Relaxed structures: Al4GaN5

Biaxial strain was applied to Al4GaN5 in the (0001) plane. Positive strain is tensile. Indices refer to the conventional cell of the ordered crystal (R3m). On the cubic axes of the simpler crystal in which Ga and Al aren't told apart, (0001) is of the type {111}. The atoms and the rest of the lattice relaxed, so that the only stress is the imposed one.

Al4GaN5 (R3m), -1.6% biaxial strain in the (0001) plane, relaxed in PBEsol (VASP):
{"group": "R3m", "cell": {"a": 3.063, "c": 38.358}, "sites": [["Al", "3a", 0, 0, 0.2005], ["Al", "3a", 0, 0, 0.6], ["Al", "3a", 0, 0, 0.801], ["Al", "3a", 0, 0, 0.9993], ["Ga", "3a", 0, 0, 0.4004], ["N", "3a", 0, 0, 0.0484], ["N", "3a", 0, 0, 0.2498], ["N", "3a", 0, 0, 0.4512], ["N", "3a", 0, 0, 0.6493], ["N", "3a", 0, 0, 0.8503]]}

Al4GaN5 (R3m), -0.8% biaxial strain in the (0001) plane, relaxed in PBEsol (VASP):
{"group": "R3m", "cell": {"a": 3.088, "c": 38.237}, "sites": [["Al", "3a", 0, 0, 0.2004], ["Al", "3a", 0, 0, 0.5999], ["Al", "3a", 0, 0, 0.8008], ["Al", "3a", 0, 0, 0.9992], ["Ga", "3a", 0, 0, 0.4002], ["N", "3a", 0, 0, 0.0485], ["N", "3a", 0, 0, 0.2499], ["N", "3a", 0, 0, 0.4513], ["N", "3a", 0, 0, 0.6494], ["N", "3a", 0, 0, 0.8504]]}

Al4GaN5 (R3m), +0.8% biaxial strain in the (0001) plane, relaxed in PBEsol (VASP):
{"group": "R3m", "cell": {"a": 3.137, "c": 38.001}, "sites": [["Al", "3a", 0, 0, 0.2001], ["Al", "3a", 0, 0, 0.5997], ["Al", "3a", 0, 0, 0.8006], ["Al", "3a", 0, 0, 0.9991], ["Ga", "3a", 0, 0, 0.4], ["N", "3a", 0, 0, 0.0488], ["N", "3a", 0, 0, 0.2501], ["N", "3a", 0, 0, 0.4515], ["N", "3a", 0, 0, 0.6496], ["N", "3a", 0, 0, 0.8506]]}

Al4GaN5 (R3m), +1.6% biaxial strain in the (0001) plane, relaxed in PBEsol (VASP):
{"group": "R3m", "cell": {"a": 3.162, "c": 37.886}, "sites": [["Al", "3a", 0, 0, 0.001], ["Al", "3a", 0, 0, 0.1995], ["Al", "3a", 0, 0, 0.4004], ["Al", "3a", 0, 0, 0.7999], ["Ga", "3a", 0, 0, 0.6002], ["N", "3a", 0, 0, 0.1493], ["N", "3a", 0, 0, 0.3503], ["N", "3a", 0, 0, 0.5485], ["N", "3a", 0, 0, 0.7498], ["N", "3a", 0, 0, 0.9511]]}

Al4GaN5 (R3m), +1.6% biaxial strain in the (0001) plane, other dimensions held, relaxed in PBEsol (VASP):
{"group": "R3m", "cell": {"a": 3.162, "c": 38.118}, "sites": [["Al", "3a", 0, 0, 0.001], ["Al", "3a", 0, 0, 0.1994], ["Al", "3a", 0, 0, 0.4004], ["Al", "3a", 0, 0, 0.7999], ["Ga", "3a", 0, 0, 0.6001], ["N", "3a", 0, 0, 0.1494], ["N", "3a", 0, 0, 0.3503], ["N", "3a", 0, 0, 0.5485], ["N", "3a", 0, 0, 0.7499], ["N", "3a", 0, 0, 0.9512]]}
